Relaxed structures: YSc3Al2N6

One point defect at a time was put into YSc3Al2N6: N vacancy (next to 2 Al and 4 Sc); Sc vacancy (site 1 of 2); Y-on-Sc antisite (site 2 of 2). The perfect cell has 36 atoms. Its lattice was held, and the atoms relaxed.

YSc3Al2N6 (C2/m), relaxed in r2SCAN:
{"group": "C2/m", "cell": {"a": 13.583, "b": 3.167, "c": 6.309, "beta": 103.16}, "sites": [["Al", "4i", 0.1724, 0.5, 0.3367], ["N", "4i", 0.004, 0.5, 0.2401], ["N", "4i", 0.1689, 0, 0.0932], ["N", "4i", 0.1768, 0, 0.5765], ["Sc", "2a", 0, 0, 0], ["Sc", "4i", 0.1699, 0.5, 0.8363], ["Y", "2c", 0, 0, 0.5]]}

YSc3Al2N6 (C2/m), relaxed in PBEsol:
{"group": "C2/m", "cell": {"a": 13.523, "b": 3.152, "c": 6.275, "beta": 103.06}, "sites": [["Al", "4i", 0.1718, 0.5, 0.3359], ["N", "4i", 0.0034, 0.5, 0.2395], ["N", "4i", 0.1686, 0, 0.0922], ["N", "4i", 0.1763, 0, 0.5768], ["Sc", "2a", 0, 0, 0], ["Sc", "4i", 0.1696, 0.5, 0.8364], ["Y", "2c", 0, 0, 0.5]]}

YSc3Al2N6 (C2/m), relaxed in r2SCAN+rVV10:
{"group": "C2/m", "cell": {"a": 13.559, "b": 3.162, "c": 6.298, "beta": 103.16}, "sites": [["Al", "4i", 0.1722, 0.5, 0.3364], ["N", "4i", 0.004, 0.5, 0.2401], ["N", "4i", 0.1688, 0, 0.0931], ["N", "4i", 0.1768, 0, 0.5765], ["Sc", "2a", 0, 0, 0], ["Sc", "4i", 0.1698, 0.5, 0.8362], ["Y", "2c", 0, 0, 0.5]]}

A neutral N vacancy (next to 2 Al and 4 Sc) in YSc3Al2N6 (C2/m), 36-atom cell, relaxed in r2SCAN:
35
Lattice="-1.4331 -3.1672 6.1442 -6.7917 -4.7508 0.0037 6.7917 -4.7508 -0.0037" pbc="T T T"
Sc 0.005 -6.332 0.001
N 2.161 -6.304 0.594
N 2.16 -3.188 0.59
Sc -2.54 -7.915 0.998
Sc 4.257 -6.342 0.997
Sc -2.524 -4.747 1.02
N -0.206 -7.918 1.487
N -0.356 -4.752 1.464
N -0.201 -1.584 1.484
Al 1.888 -4.757 2.047
Al 1.818 -7.78 2.147
Al -4.963 -6.506 2.106
N -3.04 -6.299 2.566
N 3.792 -4.76 2.604
N -3.03 -3.182 2.595
Y -0.707 -9.497 3.06
Y -0.765 -6.337 3.067
Y -0.723 -3.17 3.08
N -5.202 -7.933 3.531
N 1.575 -6.328 3.534
N 1.568 -9.478 3.594
Al -3.306 -4.725 4.05
Al -3.278 -7.961 4.131
Al 3.534 -6.317 4.092
N -1.153 -11.084 4.667
N -1.176 -7.918 4.661
N -1.126 -4.752 4.671
Sc 1.119 -4.818 5.049
Sc -5.665 -6.256 5.076
Sc 1.088 -7.92 5.159
N -3.601 -9.501 5.557
N 3.219 -7.909 5.568
N -3.607 -6.348 5.575
Sc 5.335 -7.918 6.132
Sc -1.441 -6.337 6.14

A neutral N vacancy (next to 2 Al and 4 Sc) in YSc3Al2N6 (C2/m), 36-atom cell, relaxed in PBEsol:
35
Lattice="-1.4209 -3.1524 6.1124 -6.7615 -4.7285 -0.0028 6.7615 -4.7285 0.0028" pbc="T T T"
Sc 0.005 -6.305 0.001
N 2.15 -6.28 0.578
N 2.149 -3.168 0.576
Sc -2.528 -7.877 0.992
Sc 4.24 -6.314 0.999
Sc -2.498 -4.725 1.014
N -0.223 -7.885 1.473
N -0.347 -4.729 1.456
N -0.221 -1.571 1.471
Al 1.865 -4.73 2.03
Al 1.81 -7.773 2.126
Al -4.944 -6.431 2.095
N -3.01 -6.272 2.556
N 3.776 -4.737 2.592
N -3.002 -3.165 2.578
Y -0.714 -9.453 3.046
Y -0.751 -6.31 3.052
Y -0.71 -3.153 3.065
N -5.184 -7.891 3.518
N 1.564 -6.303 3.522
N 1.562 -9.445 3.565
Al -3.269 -4.709 4.043
Al -3.257 -7.91 4.104
Al 3.524 -6.297 4.073
N -1.132 -11.033 4.649
N -1.153 -7.881 4.642
N -1.11 -4.729 4.651
Sc -5.639 -6.223 5.045
Sc 1.12 -4.801 5.026
Sc 1.083 -7.884 5.132
N -3.58 -9.454 5.54
N 3.211 -7.877 5.546
N -3.583 -6.319 5.55
Sc 5.308 -7.881 6.107
Sc -1.423 -6.304 6.11

A neutral N vacancy (next to 2 Al and 4 Sc) in YSc3Al2N6 (C2/m), 36-atom cell, relaxed in r2SCAN+rVV10:
35
Lattice="-1.4305 -3.1616 6.133 -6.7794 -4.7424 0.0037 6.7794 -4.7424 -0.0037" pbc="T T T"
Sc 0.005 -6.321 0.001
N 2.157 -6.295 0.59
N 2.155 -3.181 0.586
Sc -2.534 -7.901 0.997
Sc 4.25 -6.33 0.996
Sc -2.519 -4.739 1.018
N -0.206 -7.905 1.483
N -0.349 -4.743 1.462
N -0.204 -1.58 1.481
Al 1.878 -4.747 2.041
Al 1.815 -7.773 2.141
Al -4.956 -6.484 2.105
N -3.032 -6.29 2.563
N 3.783 -4.751 2.599
N -3.023 -3.175 2.589
Y -0.708 -9.48 3.055
Y -0.761 -6.326 3.061
Y -0.721 -3.164 3.075
N -5.195 -7.918 3.527
N 1.571 -6.318 3.528
N 1.567 -9.464 3.581
Al -3.295 -4.719 4.048
Al -3.272 -7.943 4.122
Al 3.528 -6.308 4.085
N -1.15 -11.065 4.659
N -1.172 -7.904 4.653
N -1.126 -4.743 4.663
Sc 1.116 -4.809 5.043
Sc 1.085 -7.906 5.148
Sc -5.658 -6.246 5.068
N -3.594 -9.484 5.55
N 3.214 -7.897 5.557
N -3.599 -6.337 5.564
Sc 5.326 -7.904 6.122
Sc -1.437 -6.325 6.129

A neutral Sc vacancy (site 1 of 2) in YSc3Al2N6 (C2/m), 36-atom cell, relaxed in r2SCAN:
{"group": "P-1", "cell": {"a": 7.059, "b": 8.288, "c": 8.288, "alpha": 110.05, "beta": 95.19, "gamma": 115.08}, "sites": [["Al", "2i", 0.3265, 0.4475, 0.1029], ["Al", "2i", 0.3328, 0.1164, 0.7752], ["Al", "2i", 0.3438, 0.7875, 0.4404], ["N", "2i", 0.0912, 0.5316, 0.1929], ["N", "2i", 0.092, 0.8671, 0.529], ["N", "2i", 0.1018, 0.2091, 0.8597], ["N", "2i", 0.2433, 0.587, 0.5771], ["N", "2i", 0.2464, 0.2696, 0.2511], ["N", "2i", 0.2531, 0.9125, 0.8952], ["N", "2i", 0.4169, 0.9659, 0.318], ["N", "2i", 0.4245, 0.6328, 0.9864], ["N", "2i", 0.4248, 0.294, 0.6488], ["Sc", "2i", 0.0071, 0.6709, 0.6688], ["Sc", "2i", 0.1511, 0.0447, 0.3808], ["Sc", "2i", 0.1547, 0.7218, 0.0544], ["Sc", "2i", 0.1692, 0.3894, 0.7253], ["Y", "1h", 0.5, 0.5, 0.5], ["Y", "2i", 0.4768, 0.1613, 0.1564]]}

A neutral Sc vacancy (site 1 of 2) in YSc3Al2N6 (C2/m), 36-atom cell, relaxed in PBEsol:
{"group": "P-1", "cell": {"a": 7.023, "b": 8.251, "c": 8.251, "alpha": 110.07, "beta": 95.26, "gamma": 115.01}, "sites": [["Al", "2i", 0.3269, 0.4475, 0.104], ["Al", "2i", 0.3335, 0.1147, 0.7742], ["Al", "2i", 0.3412, 0.7864, 0.4406], ["N", "2i", 0.0905, 0.5317, 0.1935], ["N", "2i", 0.0921, 0.8666, 0.5287], ["N", "2i", 0.1001, 0.2077, 0.8597], ["N", "2i", 0.2426, 0.586, 0.5777], ["N", "2i", 0.2449, 0.2677, 0.2518], ["N", "2i", 0.2523, 0.9107, 0.8958], ["N", "2i", 0.4173, 0.9661, 0.3169], ["N", "2i", 0.424, 0.6329, 0.9857], ["N", "2i", 0.4248, 0.295, 0.6487], ["Sc", "2i", 0.0068, 0.6702, 0.6683], ["Sc", "2i", 0.1509, 0.0454, 0.3801], ["Sc", "2i", 0.1548, 0.722, 0.0539], ["Sc", "2i", 0.1693, 0.3891, 0.7254], ["Y", "1h", 0.5, 0.5, 0.5], ["Y", "2i", 0.4768, 0.1616, 0.1562]]}

A neutral Sc vacancy (site 1 of 2) in YSc3Al2N6 (C2/m), 36-atom cell, relaxed in r2SCAN+rVV10:
{"group": "P-1", "cell": {"a": 7.047, "b": 8.274, "c": 8.274, "alpha": 110.05, "beta": 95.19, "gamma": 115.08}, "sites": [["Al", "2i", 0.3264, 0.4472, 0.103], ["Al", "2i", 0.3328, 0.1159, 0.7751], ["Al", "2i", 0.3429, 0.7872, 0.4404], ["N", "2i", 0.0913, 0.5319, 0.1933], ["N", "2i", 0.0922, 0.8669, 0.5289], ["N", "2i", 0.1016, 0.2086, 0.86], ["N", "2i", 0.2432, 0.5869, 0.5771], ["N", "2i", 0.2459, 0.2691, 0.2509], ["N", "2i", 0.2526, 0.9124, 0.8954], ["N", "2i", 0.4172, 0.9659, 0.3178], ["N", "2i", 0.4243, 0.6328, 0.9863], ["N", "2i", 0.4246, 0.2941, 0.6487], ["Sc", "2i", 0.0069, 0.6706, 0.6686], ["Sc", "2i", 0.1512, 0.045, 0.3806], ["Sc", "2i", 0.155, 0.722, 0.0543], ["Sc", "2i", 0.1693, 0.3893, 0.7253], ["Y", "1h", 0.5, 0.5, 0.5], ["Y", "2i", 0.4769, 0.1614, 0.1565]]}

A neutral Y-on-Sc antisite (site 2 of 2) in YSc3Al2N6 (C2/m), 36-atom cell, relaxed in r2SCAN:
36
Lattice="-1.4331 -3.1672 6.1442 -6.7917 -4.7508 0.0037 6.7917 -4.7508 -0.0037" pbc="T T T"
Sc -0.027 -3.151 0.005
N 2.147 -6.409 0.599
N -4.625 -4.738 0.563
N 2.144 -3.104 0.636
Sc -2.534 -7.907 1.03
Sc 4.258 -6.346 1.013
Sc -2.533 -4.749 1.01
N -0.29 -7.919 1.477
N -0.308 -4.746 1.468
N -0.336 -1.588 1.466
Al 1.872 -7.916 1.986
Al -4.909 -6.347 2.082
Al 1.869 -4.741 2.144
N -2.987 -6.322 2.603
N 3.794 -4.752 2.598
N -3.009 -3.179 2.607
Y -0.722 -9.514 3.052
Y -0.713 -6.321 3.058
Y -0.717 -3.168 3.073
N 1.585 -9.568 3.488
N 1.589 -6.262 3.513
N -5.205 -7.926 3.556
Al -3.274 -4.777 4.046
Al -3.256 -7.914 4.1
Al 3.522 -6.315 4.074
N -1.25 -7.918 4.641
N -1.155 -11.082 4.66
N -1.133 -4.755 4.668
Y 1.089 -7.919 5.121
Sc -5.673 -6.361 5.129
Sc 1.106 -4.722 5.161
N -3.598 -9.51 5.592
N 3.256 -7.91 5.593
N -3.596 -6.33 5.571
Sc -1.457 -9.515 6.142
Sc -1.437 -3.169 6.142

A neutral Y-on-Sc antisite (site 2 of 2) in YSc3Al2N6 (C2/m), 36-atom cell, relaxed in PBEsol:
36
Lattice="-1.4209 -3.1524 6.1124 -6.7615 -4.7285 -0.0028 6.7615 -4.7285 0.0028" pbc="T T T"
Sc -0.026 -3.139 0.003
Sc 0.002 -0.001 0.001
N -4.605 -4.719 0.55
N 2.135 -6.371 0.596
N 2.132 -3.095 0.626
Sc -2.518 -7.87 1.022
Sc 4.245 -6.316 1.014
Sc -2.519 -4.727 1.003
N -0.297 -7.882 1.466
N -0.311 -4.724 1.457
N -0.331 -1.58 1.458
Al 1.857 -7.878 1.99
Al -4.897 -6.314 2.059
Al 1.853 -4.724 2.111
N -2.967 -6.295 2.584
N 3.785 -4.729 2.586
N -2.984 -3.162 2.591
Y -0.717 -9.468 3.039
Y -0.71 -6.292 3.043
Y -0.708 -3.154 3.057
N 1.576 -9.518 3.472
N -5.188 -7.887 3.537
N 1.577 -6.239 3.494
Al -3.246 -4.75 4.036
Al -3.239 -7.879 4.074
Al 3.517 -6.286 4.061
N -1.134 -11.03 4.641
N -1.231 -7.881 4.621
N -1.118 -4.732 4.648
Y 1.09 -7.881 5.095
Sc -5.649 -6.33 5.102
Sc 1.103 -4.702 5.133
N -3.574 -6.298 5.549
N -3.575 -9.466 5.564
N 3.253 -7.876 5.572
Sc -1.445 -9.47 6.11

A neutral Y-on-Sc antisite (site 2 of 2) in YSc3Al2N6 (C2/m), 36-atom cell, relaxed in r2SCAN+rVV10:
36
Lattice="-1.4305 -3.1616 6.133 -6.7794 -4.7424 0.0037 6.7794 -4.7424 -0.0037" pbc="T T T"
Sc -0.026 -3.146 0.005
N 2.142 -6.396 0.598
N -4.618 -4.731 0.562
N 2.139 -3.1 0.634
Sc -2.529 -7.894 1.029
Sc 4.251 -6.334 1.013
Sc -2.528 -4.741 1.009
N -0.289 -7.905 1.474
N -0.305 -4.738 1.466
N -0.331 -1.585 1.465
Al 1.865 -7.902 1.985
Al -4.905 -6.334 2.075
Al 1.862 -4.734 2.133
N -2.982 -6.312 2.597
N 3.787 -4.743 2.592
N -3.002 -3.172 2.602
Y -0.721 -9.497 3.048
Y -0.713 -6.31 3.053
Y -0.715 -3.163 3.067
N 1.582 -9.55 3.481
N 1.585 -6.252 3.506
N -5.197 -7.911 3.55
Al -3.265 -4.767 4.043
Al -3.251 -7.901 4.092
Al 3.517 -6.305 4.068
N -1.248 -7.904 4.633
N -1.151 -11.063 4.652
N -1.131 -4.746 4.66
Y 1.086 -7.905 5.111
Sc -5.665 -6.35 5.119
Sc 1.103 -4.715 5.149
N -3.59 -9.493 5.581
N 3.253 -7.897 5.582
N -3.589 -6.318 5.562
Sc -1.454 -9.498 6.132
Sc -1.432 -3.164 6.132
